Relaxed structures: W3MoSe6Te2

One point defect at a time was put into W3MoSe6Te2: Te-on-Se antisite (site 4 of 6); Se-on-Te antisite (next to 2 Mo and 1 W); Se-on-Te antisite (next to 3 W). The perfect cell has 24 atoms. Its lattice was held, and the atoms relaxed.

A neutral Te-on-Se antisite (site 4 of 6) in W3MoSe6Te2 (Pm), 24-atom cell, relaxed in PBE+D3(BJ) (GPAW):
24
Lattice="-5.7579 3.3288 -0.0008 5.7579 3.3288 0.0008 -0.0019 -3.3288 -13.0894" pbc="T T T"
Te -3.834 0 -11.649
Te 1.924 0 -11.648
Te -0.961 1.664 -11.644
Se -0.96 -1.664 -11.43
W 0.94 -1.664 -9.753
W -1.908 -0.022 -9.745
W 3.85 0.022 -9.744
W 0.965 1.664 -9.745
Se 1.917 -0.006 -8.097
Se -0.958 1.664 -8.104
Se 4.808 1.664 -8.066
Se 1.917 3.335 -8.097
Te -1.919 -0.001 -5.124
Te -1.919 3.33 -5.124
Se -4.802 1.664 -4.907
Se 0.957 1.664 -4.912
Mo -0.945 1.664 -3.241
W -3.861 3.331 -3.237
W 1.897 3.326 -3.236
Mo -0.948 4.993 -3.234
Se 0.952 1.664 -1.565
Se -1.926 3.323 -1.602
Se 3.832 3.335 -1.601
Se 0.96 4.993 -1.571

A neutral Se-on-Te antisite (next to 2 Mo and 1 W) in W3MoSe6Te2 (Pm), 24-atom cell, relaxed in PBE+D3(BJ) (GPAW):
24
Lattice="-5.7579 3.3288 -0.0008 5.7579 3.3288 0.0008 -0.0019 -3.3288 -13.0894" pbc="T T T"
Te -3.832 0 -11.662
Te 1.927 0 -11.653
Se -0.957 -1.666 -11.44
Se -0.957 1.666 -11.44
W 0.942 -1.668 -9.76
W -1.895 0 -9.767
W 3.866 0 -9.758
W 0.942 1.668 -9.76
Se 1.921 0 -8.12
Se -0.96 1.657 -8.083
Se 4.798 1.672 -8.082
Se 1.93 3.329 -8.112
Te -1.92 3.329 -5.146
Se -1.928 0 -4.938
Se -4.802 1.664 -4.933
Se 0.956 1.665 -4.932
Mo -0.962 1.644 -3.268
W -3.86 3.329 -3.258
W 1.921 3.329 -3.266
Mo -0.962 5.014 -3.268
Se 0.948 1.671 -1.6
Se -1.918 3.329 -1.631
Se 3.834 3.329 -1.594
Se 0.948 4.986 -1.6

A neutral Se-on-Te antisite (next to 3 W) in W3MoSe6Te2 (Pm), 24-atom cell, relaxed in PBE+D3(BJ) (GPAW):
24
Lattice="-5.7579 3.3288 -0.0008 5.7579 3.3288 0.0008 -0.0019 -3.3288 -13.0894" pbc="T T T"
Te 1.926 0 -11.699
Se -0.959 -1.664 -11.485
Se -3.832 0 -11.489
Se -0.959 1.664 -11.485
W 0.954 -1.685 -9.814
W -1.918 0 -9.813
W 3.863 0 -9.806
W 0.954 1.685 -9.814
Se 1.916 0 -8.171
Se -0.954 1.658 -8.14
Se 4.804 1.671 -8.139
Se 1.922 3.329 -8.135
Te -1.922 0 -5.101
Te -1.921 3.329 -5.109
Se -4.802 1.662 -4.887
Se 0.956 1.666 -4.887
Mo -0.949 1.668 -3.216
W -3.86 3.329 -3.218
W 1.895 3.329 -3.209
Mo -0.949 4.99 -3.216
Se -1.93 3.329 -1.573
Se 3.836 3.329 -1.58
Se 0.954 1.657 -1.543
Se 0.954 5 -1.543
